Relaxed structures: Ge2Si

Films of Ge2Si with (001) faces were cut to different thicknesses. Hydrogen caps every broken bond. Indices refer to the conventional cell of the ordered crystal (C2/c). On the cubic axes of the simpler crystal in which Si and Ge aren't told apart, (001) is of the type {111}. The in-plane lattice was held at the bulk's, and all atoms relaxed.

Ge2Si (C2/c), relaxed in r2SCAN (VASP):
{"group": "C2/c", "cell": {"a": 6.844, "b": 11.855, "c": 6.842, "beta": 109.44}, "sites": [["Ge", "8f", 0.0608, 0.254, 0.9393], ["Ge", "8f", 0.0677, 0.0838, 0.4397], ["Si", "8f", 0.0593, 0.4201, 0.4336]]}

Ge2Si (C2/c), relaxed in PBEsol (GPAW):
{"group": "C2/c", "cell": {"a": 6.855, "b": 11.872, "c": 6.851, "beta": 109.43}, "sites": [["Ge", "8f", 0.0608, 0.2541, 0.4394], ["Ge", "8f", 0.0678, 0.0838, 0.9398], ["Si", "8f", 0.0591, 0.4203, 0.9333]]}

The (001) surface of Ge2Si (C2/c), 6.5 Å film, hydrogen-capped, relaxed in r2SCAN (VASP):
18
Lattice="6.8446 -0.0007 0 -3.4221 5.9277 0 0 0 20.1334" pbc="T T F"
H 6.23 0.929 6.545
H -0.489 4.935 6.546
H 2.807 3.013 6.61
Ge 6.249 0.945 8.085
Si 2.827 2.995 8.102
Ge -0.526 4.935 8.086
Ge 1.722 1.008 8.847
Ge 5.099 2.961 8.847
Si 1.726 4.91 8.894
Si 1.74 4.933 11.24
Ge 1.695 0.96 11.286
Ge 5.113 2.986 11.286
Ge 4.015 0.944 12.047
Ge 0.59 2.999 12.048
Si 3.948 4.938 12.031
H 3.923 4.946 13.523
H 4.033 0.912 13.588
H 0.594 3.024 13.588

The (001) surface of Ge2Si (C2/c), 6.5 Å film, hydrogen-capped, relaxed in PBEsol (GPAW):
18
Lattice="6.8547 0 0 -3.4266 5.9368 0 0 0 20.1334" pbc="T T F"
H 6.239 0.929 6.516
H -0.486 4.943 6.517
H 2.81 3.022 6.592
Ge 6.26 0.949 8.081
Si 2.831 3.003 8.102
Ge -0.526 4.943 8.082
Ge 1.725 1.01 8.847
Ge 5.109 2.967 8.846
Si 1.73 4.919 8.894
Si 1.742 4.94 11.24
Ge 1.697 0.961 11.287
Ge 5.121 2.989 11.287
Si 3.952 4.944 12.032
Ge 4.02 0.945 12.051
Ge 0.59 3.002 12.052
H 3.925 4.953 13.542
H 4.041 0.911 13.617
H 0.597 3.03 13.617

The (001) surface of Ge2Si (C2/c), 9.7 Å film, hydrogen-capped, relaxed in r2SCAN (VASP):
24
Lattice="6.8446 -0.0007 0 -3.4221 5.9277 0 0 0 23.3642" pbc="T T F"
H 6.209 0.898 6.547
H -0.446 4.931 6.544
H 2.785 3.038 6.613
Ge 6.243 0.936 8.088
Si 2.82 3 8.105
Ge -0.515 4.932 8.084
Ge 1.722 1.002 8.834
Ge 5.097 2.962 8.833
Si 1.727 4.907 8.925
Ge 1.694 0.956 11.278
Ge 5.111 2.988 11.277
Si 1.741 4.931 11.279
Ge 4.01 0.953 12.087
Ge 0.582 2.986 12.086
Si 3.957 4.937 12.085
Si 3.971 4.961 14.439
Ge 4.023 0.979 14.531
Ge 0.554 2.939 14.53
Si 6.3 0.941 15.259
Ge 2.877 3.005 15.276
Ge -0.632 4.937 15.28
H -0.509 0.904 16.752
H 2.911 3.042 16.817
H -0.7 4.937 16.82

The (001) surface of Ge2Si (C2/c), 9.7 Å film, hydrogen-capped, relaxed in PBEsol (GPAW):
24
Lattice="6.8547 0 0 -3.4266 5.9368 0 0 0 23.3642" pbc="T T F"
H 6.215 0.898 6.52
H -0.438 4.941 6.517
H 2.786 3.051 6.592
Ge 6.253 0.941 8.086
Si 2.824 3.01 8.102
Ge -0.513 4.942 8.082
Ge 1.725 1.007 8.832
Ge 5.107 2.97 8.831
Si 1.732 4.917 8.927
Ge 1.696 0.958 11.277
Ge 5.119 2.992 11.277
Si 1.746 4.939 11.28
Ge 4.015 0.955 12.087
Ge 0.583 2.99 12.087
Si 3.962 4.945 12.084
Si 3.976 4.967 14.437
Ge 4.028 0.977 14.533
Ge 0.554 2.941 14.532
Si 6.31 0.937 15.262
Ge 2.881 3.007 15.278
Ge -0.634 4.942 15.282
H -0.506 0.897 16.772
H 2.919 3.049 16.844
H -0.709 4.943 16.847

The (001) surface of Ge2Si (C2/c), 12.9 Å film, hydrogen-capped, relaxed in r2SCAN (VASP):
30
Lattice="6.8446 -0.0007 0 -3.4221 5.9277 0 0 0 26.5949" pbc="T T F"
H -0.443 4.931 6.549
H 6.206 0.904 6.553
H 2.778 3.026 6.614
Ge 6.241 0.936 8.094
Si 2.816 2.994 8.107
Ge -0.515 4.93 8.089
Ge 1.719 0.997 8.841
Ge 5.092 2.963 8.837
Si 1.729 4.904 8.927
Ge 1.69 0.948 11.285
Ge 5.104 2.992 11.281
Si 1.745 4.927 11.281
Ge 4.012 0.95 12.076
Ge 0.578 2.982 12.077
Si 3.953 4.936 12.113
Ge 4.027 0.977 14.519
Ge 0.551 2.935 14.518
Si 3.968 4.962 14.482
Si -0.55 0.952 15.314
Ge 2.869 2.989 15.31
Ge -0.618 4.937 15.314
Si -0.538 0.978 17.668
Ge 2.84 2.939 17.754
Ge -0.599 4.963 17.758
Si 1.659 0.99 18.488
Ge 5.162 2.908 18.506
Ge 1.732 4.981 18.501
H 1.613 1.008 19.98
H 5.197 2.845 20.046
H 1.742 5.027 20.042

The (001) surface of Ge2Si (C2/c), 12.9 Å film, hydrogen-capped, relaxed in PBEsol (GPAW):
30
Lattice="6.8547 0 0 -3.4266 5.9368 0 0 0 26.5949" pbc="T T F"
H 6.213 0.905 6.523
H -0.431 4.942 6.518
H 2.778 3.04 6.591
Ge 6.252 0.942 8.089
Si 2.821 3.006 8.101
Ge -0.511 4.942 8.083
Ge 1.724 1.003 8.836
Ge 5.103 2.974 8.831
Si 1.735 4.915 8.927
Ge 1.694 0.951 11.282
Ge 5.113 3 11.278
Si 1.751 4.937 11.281
Ge 4.019 0.955 12.075
Ge 0.58 2.988 12.075
Si 3.959 4.946 12.113
Ge 4.031 0.977 14.52
Ge 0.552 2.939 14.52
Si 3.973 4.97 14.482
Si 6.304 0.95 15.314
Ge 2.872 2.992 15.313
Ge -0.619 4.943 15.317
Si -0.54 0.975 17.668
Ge 2.843 2.94 17.759
Ge -0.602 4.965 17.764
Si 1.656 0.988 18.494
Ge 5.168 2.907 18.512
Ge 1.732 4.986 18.506
H 1.605 1.008 20.004
H 5.208 2.837 20.077
H 1.745 5.038 20.072

The (001) surface of Ge2Si (C2/c), 16.2 Å film, hydrogen-capped, relaxed in r2SCAN (VASP):
36
Lattice="6.8446 -0.0007 0 -3.4221 5.9277 0 0 0 29.8257" pbc="T T F"
H 6.207 0.904 6.564
H 2.778 3.024 6.619
H -0.445 4.932 6.554
Ge 6.24 0.936 8.105
Si 2.816 2.994 8.111
Ge -0.516 4.93 8.094
Ge 1.72 0.997 8.848
Ge 5.091 2.964 8.843
Si 1.727 4.902 8.932
Ge 1.691 0.946 11.292
Ge 5.102 2.993 11.287
Si 1.743 4.923 11.285
Ge 4.015 0.948 12.08
Ge 0.575 2.978 12.082
Si 3.949 4.937 12.117
Ge 4.034 0.974 14.522
Ge 0.546 2.928 14.525
Si 3.963 4.963 14.485
Si 6.295 0.948 15.341
Ge 2.867 2.983 15.301
Ge -0.621 4.938 15.303
Si -0.536 0.974 17.708
Ge 2.839 2.934 17.744
Ge -0.602 4.963 17.746
Si 1.671 0.988 18.541
Ge 5.156 2.917 18.539
Ge 1.723 4.965 18.534
Si 1.686 1.01 20.894
Ge -1.677 2.947 20.983
Ge 1.694 4.914 20.978
Ge 3.93 0.982 21.732
Si 0.598 2.918 21.715
Ge -2.827 4.976 21.721
H 0.636 2.888 23.207
H 3.859 0.98 23.272
H -2.793 5.007 23.262

The (001) surface of Ge2Si (C2/c), 16.2 Å film, hydrogen-capped, relaxed in PBEsol (GPAW):
36
Lattice="6.8547 0 0 -3.4266 5.9368 0 0 0 29.8257" pbc="T T F"
H 6.213 0.903 6.526
H -0.434 4.944 6.516
H 2.776 3.037 6.59
Ge 6.251 0.941 8.092
Si 2.82 3.005 8.1
Ge -0.513 4.942 8.081
Ge 1.724 1.002 8.838
Ge 5.101 2.974 8.83
Si 1.733 4.912 8.926
Ge 1.695 0.95 11.285
Ge 5.111 3.001 11.277
Si 1.749 4.933 11.28
Ge 4.023 0.954 12.075
Ge 0.577 2.985 12.077
Si 3.955 4.948 12.113
Ge 4.041 0.976 14.522
Ge 0.547 2.933 14.525
Si 3.968 4.974 14.482
Si 6.306 0.948 15.344
Ge 2.872 2.989 15.301
Ge -0.621 4.946 15.304
Si -0.536 0.974 17.712
Ge 2.843 2.937 17.748
Ge -0.604 4.968 17.751
Si 1.67 0.988 18.546
Ge 5.163 2.92 18.548
Ge 1.724 4.971 18.541
Si 1.686 1.009 20.9
Ge -1.682 2.947 20.996
Ge 1.695 4.92 20.988
Ge 3.932 0.98 21.745
Si 0.599 2.917 21.726
Ge -2.832 4.98 21.733
H 0.643 2.885 23.236
H 3.853 0.977 23.31
H -2.794 5.018 23.3
